Relaxed structures: Al6Te2Se3S

Biaxial strain was applied to Al6Te2Se3S in the (0001) plane. Positive strain is tensile. Indices refer to the conventional cell of the ordered crystal (P3m1). The atoms and the rest of the lattice relaxed, so that the only stress is the imposed one.

Al6Te2Se3S (P3m1), relaxed in HSE06+D3 (VASP):
{"group": "P3m1", "cell": {"a": 3.817, "c": 25.417}, "sites": [["Al", "1a", 0, 0, 0.0025], ["Al", "1a", 0, 0, 0.1035], ["Al", "1b", "1/3", "2/3", 0.6772], ["Al", "1b", "1/3", "2/3", 0.7781], ["Al", "1c", "2/3", "1/3", 0.3444], ["Al", "1c", "2/3", "1/3", 0.4453], ["S", "1b", "1/3", "2/3", 0.4814], ["Se", "1a", 0, 0, 0.8215], ["Se", "1c", "2/3", "1/3", 0.147], ["Se", "1c", "2/3", "1/3", 0.9592], ["Te", "1a", 0, 0, 0.6229], ["Te", "1b", "1/3", "2/3", 0.2901]]}

Al6Te2Se3S (P3m1), -2% biaxial strain in the (0001) plane, relaxed in HSE06+D3 (VASP):
{"group": "P3m1", "cell": {"a": 3.741, "c": 25.708}, "sites": [["Al", "1a", 0, 0, 0.0032], ["Al", "1a", 0, 0, 0.1032], ["Al", "1b", "1/3", "2/3", 0.6777], ["Al", "1b", "1/3", "2/3", 0.7774], ["Al", "1c", "2/3", "1/3", 0.3448], ["Al", "1c", "2/3", "1/3", 0.4446], ["S", "1b", "1/3", "2/3", 0.4818], ["Se", "1a", 0, 0, 0.8218], ["Se", "1c", "2/3", "1/3", 0.1476], ["Se", "1c", "2/3", "1/3", 0.9589], ["Te", "1a", 0, 0, 0.6225], ["Te", "1b", "1/3", "2/3", 0.2896]]}

Al6Te2Se3S (P3m1), -2% biaxial strain in the (0001) plane, relaxed in rev-vdW-DF2 (VASP):
{"group": "P3m1", "cell": {"a": 3.77, "c": 25.063}, "sites": [["Al", "1a", 0, 0, 0.0016], ["Al", "1a", 0, 0, 0.1045], ["Al", "1b", "1/3", "2/3", 0.676], ["Al", "1b", "1/3", "2/3", 0.7787], ["Al", "1c", "2/3", "1/3", 0.3438], ["Al", "1c", "2/3", "1/3", 0.4466], ["S", "1b", "1/3", "2/3", 0.4855], ["Se", "1a", 0, 0, 0.8253], ["Se", "1c", "2/3", "1/3", 0.1512], ["Se", "1c", "2/3", "1/3", 0.9551], ["Te", "1a", 0, 0, 0.6185], ["Te", "1b", "1/3", "2/3", 0.2862]]}

Al6Te2Se3S (P3m1), -2% biaxial strain in the (0001) plane, relaxed in r2SCAN+D3(BJ) (VASP):
{"group": "P3m1", "cell": {"a": 3.748, "c": 25.187}, "sites": [["Al", "1a", 0, 0, 0.0019], ["Al", "1a", 0, 0, 0.1039], ["Al", "1b", "1/3", "2/3", 0.6766], ["Al", "1b", "1/3", "2/3", 0.7784], ["Al", "1c", "2/3", "1/3", 0.3444], ["Al", "1c", "2/3", "1/3", 0.4462], ["S", "1b", "1/3", "2/3", 0.484], ["Se", "1a", 0, 0, 0.8235], ["Se", "1c", "2/3", "1/3", 0.1491], ["Se", "1c", "2/3", "1/3", 0.9568], ["Te", "1a", 0, 0, 0.6203], ["Te", "1b", "1/3", "2/3", 0.2881]]}

Al6Te2Se3S (P3m1), -1% biaxial strain in the (0001) plane, relaxed in HSE06+D3 (VASP):
{"group": "P3m1", "cell": {"a": 3.779, "c": 25.542}, "sites": [["Al", "1a", 0, 0, 0.0027], ["Al", "1a", 0, 0, 0.1033], ["Al", "1b", "1/3", "2/3", 0.6774], ["Al", "1b", "1/3", "2/3", 0.7778], ["Al", "1c", "2/3", "1/3", 0.3447], ["Al", "1c", "2/3", "1/3", 0.4451], ["S", "1b", "1/3", "2/3", 0.4817], ["Se", "1a", 0, 0, 0.8217], ["Se", "1c", "2/3", "1/3", 0.1472], ["Se", "1c", "2/3", "1/3", 0.9589], ["Te", "1a", 0, 0, 0.6226], ["Te", "1b", "1/3", "2/3", 0.2899]]}

Al6Te2Se3S (P3m1), -1% biaxial strain in the (0001) plane, relaxed in rev-vdW-DF2 (VASP):
{"group": "P3m1", "cell": {"a": 3.808, "c": 24.921}, "sites": [["Al", "1a", 0, 0, 0.0013], ["Al", "1a", 0, 0, 0.1047], ["Al", "1b", "1/3", "2/3", 0.6758], ["Al", "1b", "1/3", "2/3", 0.7791], ["Al", "1c", "2/3", "1/3", 0.3436], ["Al", "1c", "2/3", "1/3", 0.4469], ["S", "1b", "1/3", "2/3", 0.4853], ["Se", "1a", 0, 0, 0.8252], ["Se", "1c", "2/3", "1/3", 0.1509], ["Se", "1c", "2/3", "1/3", 0.9553], ["Te", "1a", 0, 0, 0.6187], ["Te", "1b", "1/3", "2/3", 0.2864]]}

Al6Te2Se3S (P3m1), -1% biaxial strain in the (0001) plane, relaxed in r2SCAN+D3(BJ) (VASP):
{"group": "P3m1", "cell": {"a": 3.786, "c": 25.054}, "sites": [["Al", "1a", 0, 0, 0.0016], ["Al", "1a", 0, 0, 0.1041], ["Al", "1b", "1/3", "2/3", 0.6765], ["Al", "1b", "1/3", "2/3", 0.7788], ["Al", "1c", "2/3", "1/3", 0.3442], ["Al", "1c", "2/3", "1/3", 0.4465], ["S", "1b", "1/3", "2/3", 0.4837], ["Se", "1a", 0, 0, 0.8234], ["Se", "1c", "2/3", "1/3", 0.1488], ["Se", "1c", "2/3", "1/3", 0.957], ["Te", "1a", 0, 0, 0.6206], ["Te", "1b", "1/3", "2/3", 0.2882]]}

Al6Te2Se3S (P3m1), +1% biaxial strain in the (0001) plane, relaxed in HSE06+D3 (VASP):
{"group": "P3m1", "cell": {"a": 3.856, "c": 25.27}, "sites": [["Al", "1a", 0, 0, 0.0022], ["Al", "1a", 0, 0, 0.1037], ["Al", "1b", "1/3", "2/3", 0.6771], ["Al", "1b", "1/3", "2/3", 0.7785], ["Al", "1c", "2/3", "1/3", 0.3442], ["Al", "1c", "2/3", "1/3", 0.4456], ["S", "1b", "1/3", "2/3", 0.4811], ["Se", "1a", 0, 0, 0.8214], ["Se", "1c", "2/3", "1/3", 0.1466], ["Se", "1c", "2/3", "1/3", 0.9593], ["Te", "1a", 0, 0, 0.6232], ["Te", "1b", "1/3", "2/3", 0.2903]]}

Al6Te2Se3S (P3m1), +1% biaxial strain in the (0001) plane, relaxed in rev-vdW-DF2 (VASP):
{"group": "P3m1", "cell": {"a": 3.885, "c": 24.621}, "sites": [["Al", "1a", 0, 0, 0.0005], ["Al", "1a", 0, 0, 0.1051], ["Al", "1b", "1/3", "2/3", 0.6754], ["Al", "1b", "1/3", "2/3", 0.7799], ["Al", "1c", "2/3", "1/3", 0.343], ["Al", "1c", "2/3", "1/3", 0.4475], ["S", "1b", "1/3", "2/3", 0.4848], ["Se", "1a", 0, 0, 0.8251], ["Se", "1c", "2/3", "1/3", 0.1504], ["Se", "1c", "2/3", "1/3", 0.9554], ["Te", "1a", 0, 0, 0.6191], ["Te", "1b", "1/3", "2/3", 0.2867]]}

Al6Te2Se3S (P3m1), +1% biaxial strain in the (0001) plane, relaxed in r2SCAN+D3(BJ) (VASP):
{"group": "P3m1", "cell": {"a": 3.863, "c": 24.772}, "sites": [["Al", "1a", 0, 0, 0.0008], ["Al", "1a", 0, 0, 0.1044], ["Al", "1b", "1/3", "2/3", 0.6761], ["Al", "1b", "1/3", "2/3", 0.7795], ["Al", "1c", "2/3", "1/3", 0.3437], ["Al", "1c", "2/3", "1/3", 0.4471], ["S", "1b", "1/3", "2/3", 0.4832], ["Se", "1a", 0, 0, 0.8232], ["Se", "1c", "2/3", "1/3", 0.1481], ["Se", "1c", "2/3", "1/3", 0.9572], ["Te", "1a", 0, 0, 0.6211], ["Te", "1b", "1/3", "2/3", 0.2887]]}

Al6Te2Se3S (P3m1), +2% biaxial strain in the (0001) plane, relaxed in HSE06+D3 (VASP):
{"group": "P3m1", "cell": {"a": 3.894, "c": 25.148}, "sites": [["Al", "1a", 0, 0, 0.0019], ["Al", "1a", 0, 0, 0.1039], ["Al", "1b", "1/3", "2/3", 0.6769], ["Al", "1b", "1/3", "2/3", 0.7788], ["Al", "1c", "2/3", "1/3", 0.3439], ["Al", "1c", "2/3", "1/3", 0.4458], ["S", "1b", "1/3", "2/3", 0.4807], ["Se", "1a", 0, 0, 0.8212], ["Se", "1c", "2/3", "1/3", 0.1464], ["Se", "1c", "2/3", "1/3", 0.9596], ["Te", "1a", 0, 0, 0.6235], ["Te", "1b", "1/3", "2/3", 0.2905]]}

Al6Te2Se3S (P3m1), +2% biaxial strain in the (0001) plane, relaxed in rev-vdW-DF2 (VASP):
{"group": "P3m1", "cell": {"a": 3.924, "c": 24.465}, "sites": [["Al", "1a", 0, 0, 0.0002], ["Al", "1a", 0, 0, 0.1054], ["Al", "1b", "1/3", "2/3", 0.6752], ["Al", "1b", "1/3", "2/3", 0.7803], ["Al", "1c", "2/3", "1/3", 0.3427], ["Al", "1c", "2/3", "1/3", 0.4478], ["S", "1b", "1/3", "2/3", 0.4845], ["Se", "1a", 0, 0, 0.8251], ["Se", "1c", "2/3", "1/3", 0.1503], ["Se", "1c", "2/3", "1/3", 0.9556], ["Te", "1a", 0, 0, 0.6192], ["Te", "1b", "1/3", "2/3", 0.2868]]}

Al6Te2Se3S (P3m1), +2% biaxial strain in the (0001) plane, relaxed in r2SCAN+D3(BJ) (VASP):
{"group": "P3m1", "cell": {"a": 3.901, "c": 24.623}, "sites": [["Al", "1a", 0, 0, 0.0005], ["Al", "1a", 0, 0, 0.1046], ["Al", "1b", "1/3", "2/3", 0.6759], ["Al", "1b", "1/3", "2/3", 0.7799], ["Al", "1c", "2/3", "1/3", 0.3434], ["Al", "1c", "2/3", "1/3", 0.4474], ["S", "1b", "1/3", "2/3", 0.4829], ["Se", "1a", 0, 0, 0.8231], ["Se", "1c", "2/3", "1/3", 0.1479], ["Se", "1c", "2/3", "1/3", 0.9574], ["Te", "1a", 0, 0, 0.6213], ["Te", "1b", "1/3", "2/3", 0.2888]]}

Al6Te2Se3S (P3m1), +2% biaxial strain in the (0001) plane, other dimensions held, relaxed in HSE06+D3 (VASP):
{"group": "P3m1", "cell": {"a": 3.894, "c": 25.436}, "sites": [["Al", "1a", 0, 0, 0.0021], ["Al", "1a", 0, 0, 0.103], ["Al", "1b", "1/3", "2/3", 0.6775], ["Al", "1b", "1/3", "2/3", 0.7783], ["Al", "1c", "2/3", "1/3", 0.3446], ["Al", "1c", "2/3", "1/3", 0.4454], ["S", "1b", "1/3", "2/3", 0.48], ["Se", "1a", 0, 0, 0.8204], ["Se", "1c", "2/3", "1/3", 0.1451], ["Se", "1c", "2/3", "1/3", 0.9602], ["Te", "1a", 0, 0, 0.6246], ["Te", "1b", "1/3", "2/3", 0.2917]]}

Al6Te2Se3S (P3m1), +2% biaxial strain in the (0001) plane, other dimensions held, relaxed in rev-vdW-DF2 (VASP):
{"group": "P3m1", "cell": {"a": 3.924, "c": 24.774}, "sites": [["Al", "1a", 0, 0, 0.0007], ["Al", "1a", 0, 0, 0.1049], ["Al", "1b", "1/3", "2/3", 0.6757], ["Al", "1b", "1/3", "2/3", 0.7797], ["Al", "1c", "2/3", "1/3", 0.3432], ["Al", "1c", "2/3", "1/3", 0.4472], ["S", "1b", "1/3", "2/3", 0.4836], ["Se", "1a", 0, 0, 0.8241], ["Se", "1c", "2/3", "1/3", 0.1493], ["Se", "1c", "2/3", "1/3", 0.9566], ["Te", "1a", 0, 0, 0.6203], ["Te", "1b", "1/3", "2/3", 0.2878]]}

Al6Te2Se3S (P3m1), +2% biaxial strain in the (0001) plane, other dimensions held, relaxed in r2SCAN+D3(BJ) (VASP):
{"group": "P3m1", "cell": {"a": 3.901, "c": 24.914}, "sites": [["Al", "1a", 0, 0, 0.001], ["Al", "1a", 0, 0, 0.1041], ["Al", "1b", "1/3", "2/3", 0.6765], ["Al", "1b", "1/3", "2/3", 0.7794], ["Al", "1c", "2/3", "1/3", 0.3438], ["Al", "1c", "2/3", "1/3", 0.4468], ["S", "1b", "1/3", "2/3", 0.482], ["Se", "1a", 0, 0, 0.8223], ["Se", "1c", "2/3", "1/3", 0.1469], ["Se", "1c", "2/3", "1/3", 0.9583], ["Te", "1a", 0, 0, 0.6224], ["Te", "1b", "1/3", "2/3", 0.2898]]}
